Relaxed structures: FeAsSe

In FeAsSe, every Fe atom was replaced by Ru or Os. Each began in the structure of FeAsSe, and the atoms and the lattice relaxed within its symmetry.

FeAsSe (P21/c), relaxed in HSE06 (VASP):
{"group": "P2_1/c", "cell": {"a": 5.842, "b": 5.84, "c": 5.884, "beta": 113.24}, "sites": [["As", "4e", 0.355, 0.1345, 0.623], ["Fe", "4e", 0.2219, 0.5014, 0.7065], ["Se", "4e", 0.157, 0.628, 0.3186]]}

FeAsSe (P21/c), relaxed in PBEsol (GPAW):
{"group": "P2_1/c", "cell": {"a": 5.868, "b": 5.796, "c": 5.913, "beta": 113.42}, "sites": [["As", "4e", 0.358, 0.1388, 0.6211], ["Fe", "4e", 0.2233, 0, 0.2072], ["Se", "4e", 0.1555, 0.6336, 0.3204]]}

RuAsSe (P21/c), relaxed in HSE06 (VASP):
{"group": "P2_1/c", "cell": {"a": 6.042, "b": 6.052, "c": 6.117, "beta": 112.42}, "sites": [["As", "4e", 0.354, 0.131, 0.6211], ["Ru", "4e", 0.2238, 0.0014, 0.205], ["Se", "4e", 0.1605, 0.6261, 0.3119]]}

RuAsSe (P21/c), relaxed in PBEsol (GPAW):
{"group": "P2_1/c", "cell": {"a": 6.064, "b": 6.05, "c": 6.139, "beta": 112.75}, "sites": [["As", "4e", 0.3554, 0.1339, 0.6201], ["Ru", "4e", 0.2243, 0.0019, 0.2049], ["Se", "4e", 0.1597, 0.6286, 0.3123]]}

OsAsSe (P21/c), relaxed in HSE06 (VASP):
{"group": "P2_1/c", "cell": {"a": 6.078, "b": 6.067, "c": 6.156, "beta": 112.28}, "sites": [["As", "4e", 0.3548, 0.1313, 0.6188], ["Os", "4e", 0.2248, 0.0023, 0.2049], ["Se", "4e", 0.1599, 0.6266, 0.3104]]}

OsAsSe (P21/c), relaxed in PBEsol (GPAW):
{"group": "P2_1/c", "cell": {"a": 6.094, "b": 6.064, "c": 6.172, "beta": 112.65}, "sites": [["As", "4e", 0.3563, 0.134, 0.6176], ["Os", "4e", 0.2249, 0.0025, 0.2046], ["Se", "4e", 0.159, 0.6288, 0.3108]]}

OsAsSe (P21/c), relaxed in r2SCAN (VASP):
{"group": "P2_1/c", "cell": {"a": 6.131, "b": 6.096, "c": 6.203, "beta": 112.42}, "sites": [["As", "4e", 0.356, 0.1325, 0.6189], ["Os", "4e", 0.2259, 0.0031, 0.2062], ["Se", "4e", 0.1591, 0.628, 0.3122]]}

RuAsSe (P21/c), held on the lattice of FeAsSe, relaxed in HSE06 (VASP):
{"group": "P2_1/c", "cell": {"a": 5.842, "b": 5.84, "c": 5.885, "beta": 113.24}, "sites": [["As", "4e", 0.3538, 0.1332, 0.6217], ["Ru", "4e", 0.2237, 0.0015, 0.2037], ["Se", "4e", 0.1619, 0.626, 0.3068]]}

RuAsSe (P21/c), held on the lattice of FeAsSe, relaxed in PBEsol (GPAW):
{"group": "P2_1/c", "cell": {"a": 5.868, "b": 5.796, "c": 5.913, "beta": 113.42}, "sites": [["As", "4e", 0.3555, 0.1348, 0.6201], ["Ru", "4e", 0.2239, 0.0017, 0.203], ["Se", "4e", 0.161, 0.6265, 0.3066]]}

RuAsSe (P21/c), held on the lattice of FeAsSe, relaxed in r2SCAN (VASP):
{"group": "P2_1/c", "cell": {"a": 5.896, "b": 5.837, "c": 5.935, "beta": 112.9}, "sites": [["As", "4e", 0.355, 0.1329, 0.6215], ["Ru", "4e", 0.2248, 0.0021, 0.2043], ["Se", "4e", 0.1612, 0.6263, 0.3079]]}
